Crystal record: Y4Ir2Pd (R-3m)

The starting structure is a calculated one from the Alexandria database (agm005978240).

Our DFT code relaxed the cell in r2SCAN, with our DFT code's soft PAW datasets, plane waves to 500 eV, Gaussian smearing of 0.1 eV. That geometry also served for the hybrid HSE06 (our DFT code). A copy was also relaxed with PBEsol (our DFT code) and the machine-learned potential PET-MAD-S 1.6.

Computing times, on virtual CPUs of a shared AMD EPYC server
Method | k-points | One run
r2SCAN (our DFT code) | 9×9×9 | 63 s on 1 CPU
r2SCAN (VASP) | 9×9×9 | not given
PBEsol (our DFT code) | 9×9×9 | 55 s on 1 CPU
r2SCAN+SOC (our DFT code) | 9×9×9 | 2.4 min on 2 CPUs
OFR2 (VASP) | 9×9×9 | not given
rMS-RPBEl (VASP) | 9×9×9 | not given
HSE06 (our DFT code) | 9×9×9 | 77 s on 16 CPUs
PET-MAD-S 1.6 | n/a | under 1 s on 1 CPU
One run is the wall time to compute the 7-atom cell from scratch, at fixed geometry with those k-points, plus any analysis of its bands, orbitals and charges, which differs between methods.

HSE06 tends to make a metal's bands too wide and its moments too large, so a GGA is often nearer to measurement. The density of states is a broadened average over interpolated bands, and can be 20% or more from the value at the Fermi level itself.

Property | r2SCAN | HSE06 | PBEsol | PET-MAD-S 1.6
Formation energy (eV/atom) | −0.897 | n/a | −0.785 | −0.866
Volume per atom (Å³) | 22.80 | n/a | 22.15 | 22.85
Bulk modulus (GPa) | n/a | n/a | 105 | 82
Density of states at E_F (states/eV per atom) | 0.48 | 0.41 | 0.50 | n/a
Shear modulus (GPa) | n/a | n/a | 40 | 29
Debye temperature from elasticity (K) | n/a | n/a | 251 | 214

It has no band gap in r2SCAN. It has none in HSE06 either.

At 0 K, PBEsol finds no imaginary vibration at the zone centre.

The crystal is trigonal (R-3m). Its primitive cell in JSON:
{"lattice_angstrom": [[4.835, 0.0, 0.0], [-2.4175, -4.1873, 0.0], [0.0, 2.7915, -7.883]], "species": ["Y", "Y", "Y", "Y", "Pd", "Ir", "Ir"], "fractional": [[0.873, 0.746, 0.619], [0.127, 0.254, 0.381], [0.6225, 0.2451, 0.8676], [0.3775, 0.7549, 0.1324], [0.0, 0.0, 0.0], [0.7496, 0.4993, 0.2489], [0.2504, 0.5007, 0.7511]]}